Computed properties of Ta6CuSn (Pm-3)

Ta6CuSn was modelled from Ta6PtSn (Pm-3) by replacing Pt by Cu.

Method
r2SCAN: meta-GGA DFT (our DFT code), gave the structure
HSE06: hybrid DFT (our DFT code), at the r2SCAN geometry
PBEsol: plane-wave DFT (our DFT code), relaxed for itself
SevenNet-0: machine-learned potential, relaxed for itself

Computing times, on virtual CPUs of a shared AMD EPYC server
Method | k-points | One run
r2SCAN (our DFT code) | 8×8×8 | 62 s on 1 CPU
r2SCAN (VASP) | 8×8×8 | not given
PBEsol (our DFT code) | 8×8×8 | 42 s on 1 CPU
MS-PBEl (VASP) | 8×8×8 | not given
HSE06 (our DFT code) | 7×7×7 | 1.7 min on 8 CPUs
SevenNet-0 | n/a | under 1 s on 1 CPU
One run is the wall time to compute the 8-atom cell from scratch, at fixed geometry with those k-points, plus any analysis of its bands, orbitals and charges, which differs between methods.

HSE06 tends to make a metal's bands too wide and its moments too large, so a GGA is often nearer to measurement. The density of states is a broadened average over interpolated bands, and can be 20% or more from the value at the Fermi level itself. The k-mesh alone can make changes of about 3% in the density of states, so its trend here is hardly resolved. A review of the runs doubts the density of states, as the average over energy may be far from the value at the Fermi level itself, and can even change the other way.

Structure
The crystal is cubic (Pm-3). Its primitive cell in extended XYZ format, in Å:
8
Lattice="5.203 0 0 0 5.203 0 0 0 5.203" pbc="T T T"
Sn 2.602 2.602 2.602
Ta 1.282 0 2.602
Ta 3.921 0 2.602
Ta 2.602 1.282 0
Ta 2.602 3.921 0
Ta 0 2.602 1.282
Ta 0 2.602 3.921
Cu 0 0 0

Properties
Property | Method and value
Formation energy (eV/atom) | r2SCAN gives 0.085, PBEsol gives 0.078, SevenNet-0 gives 0.023
Volume per atom (Å³) | r2SCAN gives 17.61, PBEsol gives 17.29, SevenNet-0 gives 18.02
Bulk modulus (GPa) | PBEsol gives 195, SevenNet-0 gives 202
Density of states at E_F (states/eV per atom) | r2SCAN gives 1.27, HSE06 gives 0.98, PBEsol gives 1.35
Highest phonon at Γ (cm⁻¹) | PBEsol gives 220, SevenNet-0 gives 190

It has no band gap in r2SCAN, and the states at the Fermi level are mainly Ta d. It has none in HSE06 either.

Stability
At 0 K, PBEsol finds an imaginary vibration in a supercell of 64 atoms, which may only come from too few k-points. In r2SCAN it is unstable against its elements.